Relaxed structures: SnSi7C8

One point defect at a time was put into SnSi7C8: Si vacancy (site 5 of 7); C-on-Si antisite (site 5 of 7). The perfect cell has 32 atoms. Its lattice was held, and the atoms relaxed.

A neutral Si vacancy (site 5 of 7) in SnSi7C8 (Pm), 32-atom cell, relaxed in r2SCAN (VASP):
31
Lattice="0 -6.2687 0 5.442 -3.1344 -0.0004 -0.0008 3.1344 10.2987" pbc="T T T"
C 5.375 -6.269 0.015
Si 3.62 -3.134 0.53
Si 3.55 -6.269 0.594
Si 0.899 -4.697 0.591
Si 0.899 -1.571 0.591
C 1.108 -4.678 2.443
C 3.664 -3.134 2.373
C 1.108 -1.591 2.443
C 3.478 -6.269 2.531
Si 2.803 -4.598 3.113
Si 2.803 -1.67 3.113
Sn 5.439 -6.269 3.239
Sn 0.161 0 3.372
C 3.021 -4.027 4.955
C 3.021 -2.241 4.955
C 5.341 -6.269 5.364
C 0.198 0 5.596
Si 4.568 -4.627 5.935
Si 1.691 -3.134 5.899
Si 4.568 -1.642 5.935
C 1.719 -3.134 7.749
C 4.412 -4.715 7.794
C 4.412 -1.554 7.794
C 1.621 0 7.79
Si 2.605 -4.711 8.322
Si 2.605 -1.558 8.322
Si 5.351 -6.269 8.387
Si 5.301 -3.134 8.406
C 2.672 -1.553 10.22
C 2.672 1.553 10.22
C 5.431 -6.269 10.261

A neutral Si vacancy (site 5 of 7) in SnSi7C8 (Pm), 32-atom cell, relaxed in PBE (VASP):
31
Lattice="0 -6.3038 0 5.4714 -3.1519 -0.0001 -0.0001 3.1519 10.3548" pbc="T T T"
C 5.401 -6.304 0.017
Si 3.638 -3.152 0.53
Si 3.565 -6.304 0.596
Si 0.9 -4.724 0.594
Si 0.9 -1.58 0.594
C 3.688 -3.152 2.381
C 3.495 -6.304 2.544
C 1.117 -4.704 2.457
C 1.117 -1.6 2.457
Si 2.824 -4.621 3.13
Si 2.824 -1.682 3.13
Sn 5.468 -6.304 3.258
Sn 0.166 0 3.402
C 3.053 -4.025 4.976
C 3.053 -2.279 4.976
C 5.369 -6.304 5.396
C 0.22 0 5.652
Si 1.699 -3.152 5.933
Si 4.598 -4.648 5.968
Si 4.598 -1.656 5.968
C 4.43 -4.743 7.837
C 1.725 -3.152 7.792
C 4.43 -1.561 7.837
C 1.618 0 7.821
Si 5.376 -6.304 8.432
Si 2.612 -4.74 8.365
Si 2.612 -1.564 8.365
Si 5.321 -3.152 8.452
C 5.459 -6.304 10.316
C 2.683 -1.561 10.274
C 2.683 1.561 10.274

A neutral C-on-Si antisite (site 5 of 7) in SnSi7C8 (Pm), 32-atom cell, relaxed in r2SCAN (VASP):
32
Lattice="0 -6.2687 0 5.442 -3.1344 -0.0004 -0.0008 3.1344 10.2987" pbc="T T T"
Si 3.598 -6.269 0.555
Si 0.926 -4.701 0.571
Si 3.599 -3.134 0.615
Si 0.926 -1.568 0.571
C 1.052 -4.702 2.416
C 1.052 -1.567 2.416
C 3.484 -6.269 2.47
C 3.488 -3.134 2.566
Sn 5.433 -6.269 3.224
Si 2.693 -4.727 3.199
Si 2.693 -1.542 3.199
Sn 0.026 0 3.28
C 2.66 -4.807 5.203
C 2.66 -1.462 5.203
C 0.004 -3.134 5.349
C 0.178 0 5.415
Si 4.55 -4.722 5.903
Si 1.806 -3.134 5.856
Si 4.55 -1.547 5.903
C 1.807 0 5.874
C 1.826 0 7.553
C 4.528 -4.708 7.775
C 1.816 -3.134 7.756
C 4.528 -1.561 7.775
Si 2.718 -4.715 8.322
Si 2.718 -1.554 8.322
Si 0.006 0 8.328
Si 5.434 -6.269 8.392
C 2.713 -4.72 10.221
C 2.713 -1.549 10.221
C 0.006 0 10.247
C 5.429 0 10.291

A neutral C-on-Si antisite (site 5 of 7) in SnSi7C8 (Pm), 32-atom cell, relaxed in PBE (VASP):
32
Lattice="0 -6.3038 0 5.4714 -3.1519 -0.0001 -0.0001 3.1519 10.3548" pbc="T T T"
Si 3.617 -6.304 0.555
Si 0.93 -4.727 0.571
Si 3.617 -3.152 0.621
Si 0.93 -1.577 0.571
C 1.058 -4.729 2.428
C 1.058 -1.575 2.428
C 3.5 -6.304 2.482
C 3.503 -3.152 2.585
Sn 5.462 -6.304 3.242
Si 2.707 -4.756 3.222
Si 2.707 -1.548 3.222
Sn 0.024 0 3.301
C 2.668 -4.847 5.237
C 2.668 -1.457 5.237
C 0.005 -3.152 5.381
C 0.194 0 5.45
Si 4.576 -4.747 5.935
Si 1.818 -3.152 5.889
Si 4.576 -1.556 5.935
C 1.82 0 5.905
C 1.838 0 7.58
C 4.553 -4.734 7.818
C 1.828 -3.152 7.799
C 4.553 -1.57 7.818
Si 5.465 -6.304 8.437
Si 2.733 -4.743 8.365
Si 2.733 -1.56 8.365
Si 0.009 0 8.369
C 2.727 -1.556 10.275
C 0.007 0 10.301
C 5.458 0 10.348
C 2.727 1.556 10.275
